Relaxed structures: CaF2

Shear strain was applied to CaF2 between [110] and [001]. The strain is the decrease of the right angle between them, in hundredths of a radian. Only the atoms relaxed in the strained cells.

CaF2 (Fm-3m), +1.12% shear strain between [110] and [001], relaxed in r2SCAN (our DFT code):
{"group": "C2/m", "cell": {"a": 6.626, "b": 3.846, "c": 3.846, "beta": 124.84}, "sites": [["Ca", "2a", 0, 0, 0], ["F", "4i", 0.25, 0.5, 0.2511]]}

CaF2 (Fm-3m), +1.12% shear strain between [110] and [001], relaxed in PBEsol (our DFT code):
{"group": "C2/m", "cell": {"a": 6.604, "b": 3.833, "c": 3.833, "beta": 124.84}, "sites": [["Ca", "2a", 0, 0, 0], ["F", "4i", 0.25, 0.5, 0.251]]}

CaF2 (Fm-3m), +1.12% shear strain between [110] and [001], relaxed in LDA (GPAW):
{"group": "C2/m", "cell": {"a": 6.496, "b": 3.77, "c": 3.77, "beta": 124.84}, "sites": [["Ca", "2a", 0, 0, 0], ["F", "4i", 0.25, 0.5, 0.2513]]}

CaF2 (Fm-3m), +1.12% shear strain between [110] and [001], relaxed in vdW-DF3-opt1 (Quantum ESPRESSO):
{"group": "C2/m", "cell": {"a": 6.598, "b": 3.83, "c": 3.83, "beta": 124.84}, "sites": [["Ca", "2a", 0, 0, 0], ["F", "4i", 0.25, 0.5, 0.2511]]}

CaF2 (Fm-3m), +1.12% shear strain between [110] and [001], relaxed in SCAN (VASP):
{"group": "C2/m", "cell": {"a": 6.602, "b": 3.832, "c": 3.832, "beta": 124.84}, "sites": [["Ca", "2a", 0, 0, 0], ["F", "4i", 0.25, 0.5, 0.2512]]}

CaF2 (Fm-3m), +1.12% shear strain between [110] and [001], relaxed in HSE06 (VASP):
{"group": "C2/m", "cell": {"a": 6.672, "b": 3.873, "c": 3.873, "beta": 124.84}, "sites": [["Ca", "2a", 0, 0, 0], ["F", "4i", 0.25, 0.5, 0.2509]]}

CaF2 (Fm-3m), +1.12% shear strain between [110] and [001], relaxed in AM05 (SIESTA):
{"group": "C2/m", "cell": {"a": 6.652, "b": 3.861, "c": 3.861, "beta": 124.84}, "sites": [["Ca", "2a", 0, 0, 0], ["F", "4i", 0.25, 0.5, 0.251]]}

CaF2 (Fm-3m), +2.25% shear strain between [110] and [001], relaxed in r2SCAN (our DFT code):
{"group": "C2/m", "cell": {"a": 6.591, "b": 3.846, "c": 3.846, "beta": 124.4}, "sites": [["Ca", "2a", 0, 0, 0], ["F", "4i", 0.2499, 0.5, 0.2521]]}

CaF2 (Fm-3m), +2.25% shear strain between [110] and [001], relaxed in PBEsol (our DFT code):
{"group": "C2/m", "cell": {"a": 6.568, "b": 3.833, "c": 3.833, "beta": 124.4}, "sites": [["Ca", "2a", 0, 0, 0], ["F", "4i", 0.2499, 0.5, 0.252]]}

CaF2 (Fm-3m), +2.25% shear strain between [110] and [001], relaxed in LDA (GPAW):
{"group": "C2/m", "cell": {"a": 6.461, "b": 3.77, "c": 3.77, "beta": 124.4}, "sites": [["Ca", "2a", 0, 0, 0], ["F", "4i", 0.2499, 0.5, 0.2526]]}

CaF2 (Fm-3m), +2.25% shear strain between [110] and [001], relaxed in vdW-DF3-opt1 (Quantum ESPRESSO):
{"group": "C2/m", "cell": {"a": 6.563, "b": 3.83, "c": 3.83, "beta": 124.4}, "sites": [["Ca", "2a", 0, 0, 0], ["F", "4i", 0.2499, 0.5, 0.2522]]}

CaF2 (Fm-3m), +2.25% shear strain between [110] and [001], relaxed in SCAN (VASP):
{"group": "C2/m", "cell": {"a": 6.567, "b": 3.832, "c": 3.832, "beta": 124.4}, "sites": [["Ca", "2a", 0, 0, 0], ["F", "4i", 0.2499, 0.5, 0.2525]]}

CaF2 (Fm-3m), +2.25% shear strain between [110] and [001], relaxed in HSE06 (VASP):
{"group": "C2/m", "cell": {"a": 6.637, "b": 3.873, "c": 3.873, "beta": 124.4}, "sites": [["Ca", "2a", 0, 0, 0], ["F", "4i", 0.2499, 0.5, 0.2518]]}

CaF2 (Fm-3m), +2.25% shear strain between [110] and [001], relaxed in AM05 (SIESTA):
{"group": "C2/m", "cell": {"a": 6.617, "b": 3.861, "c": 3.861, "beta": 124.4}, "sites": [["Ca", "2a", 0, 0, 0], ["F", "4i", 0.2499, 0.5, 0.2519]]}

CaF2 (Fm-3m), +3.38% shear strain between [110] and [001], relaxed in r2SCAN (our DFT code):
{"group": "C2/m", "cell": {"a": 6.556, "b": 3.846, "c": 3.847, "beta": 123.97}, "sites": [["Ca", "2a", 0, 0, 0], ["F", "4i", 0.2497, 0.5, 0.2531]]}

CaF2 (Fm-3m), +3.38% shear strain between [110] and [001], relaxed in PBEsol (our DFT code):
{"group": "C2/m", "cell": {"a": 6.533, "b": 3.833, "c": 3.833, "beta": 123.97}, "sites": [["Ca", "2a", 0, 0, 0], ["F", "4i", 0.2497, 0.5, 0.2529]]}

CaF2 (Fm-3m), +3.38% shear strain between [110] and [001], relaxed in LDA (GPAW):
{"group": "C2/m", "cell": {"a": 6.426, "b": 3.77, "c": 3.771, "beta": 123.97}, "sites": [["Ca", "2a", 0, 0, 0], ["F", "4i", 0.2497, 0.5, 0.2537]]}

CaF2 (Fm-3m), +3.38% shear strain between [110] and [001], relaxed in vdW-DF3-opt1 (Quantum ESPRESSO):
{"group": "C2/m", "cell": {"a": 6.527, "b": 3.83, "c": 3.83, "beta": 123.97}, "sites": [["Ca", "2a", 0, 0, 0], ["F", "4i", 0.2497, 0.5, 0.2533]]}

CaF2 (Fm-3m), +3.38% shear strain between [110] and [001], relaxed in SCAN (VASP):
{"group": "C2/m", "cell": {"a": 6.532, "b": 3.832, "c": 3.833, "beta": 123.97}, "sites": [["Ca", "2a", 0, 0, 0], ["F", "4i", 0.2497, 0.5, 0.2535]]}

CaF2 (Fm-3m), +3.38% shear strain between [110] and [001], relaxed in HSE06 (VASP):
{"group": "C2/m", "cell": {"a": 6.601, "b": 3.873, "c": 3.873, "beta": 123.97}, "sites": [["Ca", "2a", 0, 0, 0], ["F", "4i", 0.2497, 0.5, 0.2526]]}

CaF2 (Fm-3m), +3.38% shear strain between [110] and [001], relaxed in AM05 (SIESTA):
{"group": "C2/m", "cell": {"a": 6.581, "b": 3.861, "c": 3.862, "beta": 123.97}, "sites": [["Ca", "2a", 0, 0, 0], ["F", "4i", 0.2498, 0.5, 0.2529]]}
